Relaxed structures: MgHf5N6

Films of MgHf5N6 with (010) faces were cut to different thicknesses. Each has the bulk's composition, and bare surfaces. Indices refer to the conventional cell of the ordered crystal (C2/m). On the cubic axes of the simpler crystal in which Mg and Hf aren't told apart, (010) is of the type {110}. The in-plane lattice was held at the bulk's, and all atoms relaxed.

MgHf5N6 (C2/m), relaxed in PBEsol (VASP):
{"group": "C2/m", "cell": {"a": 5.469, "b": 9.482, "c": 5.473, "beta": 109.51}, "sites": [["Hf", "2d", 0, 0.5, 0.5], ["Hf", "4g", 0, 0.3341, 0], ["Hf", "4h", 0, 0.1632, 0.5], ["Mg", "2a", 0, 0, 0], ["N", "4i", 0.2473, 0, 0.7552], ["N", "8j", 0.2485, 0.1653, 0.2505]]}

The (010) surface of MgHf5N6 (C2/m), 4.7 Å film, relaxed in r2SCAN (VASP):
12
Lattice="5.495 -0.0004 0 -1.8345 5.1754 0 0 0 16.1462" pbc="T T F"
Hf 0 0 6.533
Hf 1.83 2.588 6.532
N 3.65 1.276 6.576
N 0.01 3.899 6.576
Hf 2.748 0 8.073
N 0.941 1.275 8.073
Mg -0.917 2.588 8.073
N 2.719 3.9 8.073
Hf 0 0 9.613
N 3.65 1.276 9.57
Hf 1.83 2.588 9.614
N 0.01 3.899 9.57

The (010) surface of MgHf5N6 (C2/m), 4.7 Å film, relaxed in PBEsol (VASP):
12
Lattice="5.4728 0 0 -1.8267 5.1547 0 0 0 16.1462" pbc="T T F"
Hf 0 0 6.565
N 3.634 1.269 6.554
Hf 1.823 2.577 6.565
N 0.012 3.886 6.554
Hf 2.736 0 8.073
N 0.934 1.273 8.073
Mg -0.913 2.577 8.073
N 2.712 3.882 8.073
Hf 0 0 9.581
N 3.634 1.269 9.592
Hf 1.823 2.577 9.582
N 0.012 3.886 9.592

The (010) surface of MgHf5N6 (C2/m), 9.5 Å film, relaxed in r2SCAN (VASP):
24
Lattice="5.495 -0.0004 0 -1.8345 5.1754 0 0 0 20.8871" pbc="T T F"
Hf 0 0 6.495
Hf 1.83 2.588 6.484
N 3.648 1.272 6.561
N 0.013 3.903 6.561
Hf 2.748 0 7.939
Mg -0.917 2.588 7.915
N 0.929 1.281 8.055
N 2.732 3.894 8.055
Hf 0 0 9.638
Hf 1.83 2.588 9.61
N 3.658 1.291 9.662
N 0.003 3.884 9.662
N 0.92 1.296 11.225
Hf -0.917 2.588 11.249
N 2.74 3.879 11.225
Hf 2.748 0 11.277
N 3.649 1.306 12.832
N 0.012 3.869 12.832
Hf 1.83 2.588 12.948
Mg 0 0 12.972
N 0.93 1.315 14.326
N 2.73 3.86 14.326
Hf 2.748 0 14.403
Hf -0.917 2.588 14.392

The (010) surface of MgHf5N6 (C2/m), 9.5 Å film, relaxed in PBEsol (VASP):
24
Lattice="5.4728 0 0 -1.8267 5.1547 0 0 0 20.8871" pbc="T T F"
Hf 0 0 6.564
N 3.632 1.265 6.552
Hf 1.823 2.577 6.551
N 0.015 3.89 6.552
Mg -0.913 2.577 7.941
Hf 2.736 0 7.98
N 0.919 1.281 8.056
N 2.728 3.873 8.056
Hf 0 0 9.647
Hf 1.823 2.577 9.618
N 3.643 1.288 9.656
N 0.003 3.867 9.656
N 0.916 1.289 11.231
Hf -0.913 2.577 11.24
N 2.73 3.865 11.231
Hf 2.736 0 11.269
N 3.641 1.296 12.831
N 0.005 3.859 12.831
Mg 0 0 12.946
Hf 1.823 2.577 12.907
Hf 2.736 0 14.336
N 0.928 1.312 14.336
Hf -0.913 2.577 14.323
N 2.718 3.842 14.336

The (010) surface of MgHf5N6 (C2/m), 14.2 Å film, relaxed in r2SCAN (VASP):
36
Lattice="5.495 -0.0004 0 -1.8345 5.1754 0 0 0 25.628" pbc="T T F"
Hf 0 0 6.499
Hf 1.83 2.588 6.489
N 3.647 1.272 6.555
N 0.013 3.903 6.555
Hf 2.748 0 7.939
Mg -0.917 2.588 7.906
N 0.927 1.283 8.037
N 2.734 3.892 8.037
Hf 0 0 9.631
Hf 1.83 2.588 9.599
N 3.653 1.297 9.652
N 0.008 3.879 9.652
N 0.917 1.292 11.237
Hf -0.917 2.588 11.226
N 2.743 3.883 11.237
Hf 2.748 0 11.251
Mg 0 0 12.814
N 3.697 1.277 12.814
Hf 1.83 2.588 12.814
N -0.036 3.899 12.814
Hf 2.748 0 14.377
N 0.917 1.292 14.391
Hf -0.917 2.588 14.402
N 2.743 3.883 14.391
Hf 0 0 15.997
N 3.653 1.297 15.976
Hf 1.83 2.588 16.029
N 0.008 3.879 15.976
N 0.927 1.283 17.591
N 2.734 3.892 17.591
Hf 2.748 0 17.689
Mg -0.917 2.588 17.722
Hf 0 0 19.129
N 3.647 1.272 19.073
Hf 1.83 2.588 19.139
N 0.013 3.903 19.073

The (010) surface of MgHf5N6 (C2/m), 14.2 Å film, relaxed in PBEsol (VASP):
36
Lattice="5.4728 0 0 -1.8267 5.1547 0 0 0 25.628" pbc="T T F"
N 3.632 1.265 6.55
N 0.015 3.889 6.55
Hf 0 0 6.58
Hf 1.823 2.577 6.573
Mg -0.913 2.577 7.938
Hf 2.736 0 7.985
N 0.915 1.284 8.046
N 2.731 3.871 8.046
Hf 0 0 9.646
Hf 1.823 2.577 9.619
N 3.64 1.292 9.66
N 0.006 3.863 9.66
N 0.914 1.286 11.248
Hf -0.913 2.577 11.229
N 2.732 3.868 11.248
Hf 2.736 0 11.254
Mg 0 0 12.814
N 3.676 1.275 12.814
Hf 1.823 2.577 12.814
N -0.03 3.88 12.814
Hf 2.736 0 14.374
N 0.914 1.286 14.38
Hf -0.913 2.577 14.399
N 2.732 3.868 14.38
Hf 0 0 15.982
N 3.64 1.292 15.968
Hf 1.823 2.577 16.009
N 0.006 3.863 15.968
Hf 2.736 0 17.643
N 0.915 1.284 17.582
N 2.731 3.871 17.582
Mg -0.913 2.577 17.69
Hf 0 0 19.048
N 3.632 1.265 19.078
Hf 1.823 2.577 19.055
N 0.015 3.889 19.078
